Magnetic moments of Co8Ni5B4 (Cmmm)

The starting structure is that of Rh8Zn5B4 (Cmmm), with Rh replaced by Co, and Zn replaced by Ni.

VASP relaxed the atoms and the lattice in PBE, with PBE PAW potentials (B, Co, Ni_pv), a 520 eV cutoff, Gaussian smearing of 0.1 eV and 4×4×10 k-points along the computed cell's own vectors. The spins are collinear and spin–orbit coupling is left out, so no moment has an orbital part. An atom's moment is the part within a sphere round it, so the atoms' moments needn't add up to the cell's. In a test, such moments on V to Ni lay typically 0.2 to 0.4 μB from measured ordered moments.

Computing times, on virtual CPUs of a shared server
Method | k-points | Work | Runs | Total CPU time
PBE (VASP) | 4×4×10 | 1 cell of 17 atoms, relaxed | 12 | 8 h
A total includes any relaxation, mostly from another method's geometry, and further runs for band edges, spin states, other properties or references, whose cells and meshes can differ.

A machine-learned potential finds that the relaxed structure, once disturbed, distorts and gains about 8 meV per atom or more. The PBE formation energy is against the pure elements, each relaxed by the same method, and has no fitted corrections. In a test on known compounds, such values lay typically 0.05 eV per atom from measured enthalpies, and over 0.18 in one case of ten. It doesn't show whether the crystal is stable against other compounds.

The crystal is orthorhombic, Cmmm (No. 65), with a = 7.721 Å, b = 14.813 Å, c = 2.833 Å. These and the sites are of the conventional cell, and the computed one has 17 atoms.

Element | Site | Position | Spin moment in PBE (μB)
B | 8q | 0.3132, 0.1534, 1/2 | −0.05
Co | 4i | 0, 0.3711, 0 | 0.61
Co | 8p | 0.1611, 0.0985, 0 | 1.11
Co | 4e | 1/4, 1/4, 0 | 0.87
Ni | 4j | 0, 0.2173, 1/2 | 0.48
Ni | 4h | 0.3414, 0, 1/2 | 0.58
Ni | 2d | 0, 0, 1/2 | 0.60

Net spin moment of the 17-atom cell: PBE gives 9.64 μB
Formation energy: PBE gives −0.075 eV/atom
Volume: PBE gives 9.53 Å³ per atom

In PBE the state given has parallel spins, and no gap or one of under 0.1 eV. Its spins started with sizes of 2.5 μB on Co and 1.5 μB on Ni. The crystal was first relaxed from a start with parallel spins, and two other patterns of signs were then tried at that geometry. Both ended with much the same moments as the first. An order that wasn't tried may lie lower. The relaxation kept the symmetry of the atoms and their starting spins. Any distortions of under 0.02 Å were then averaged out.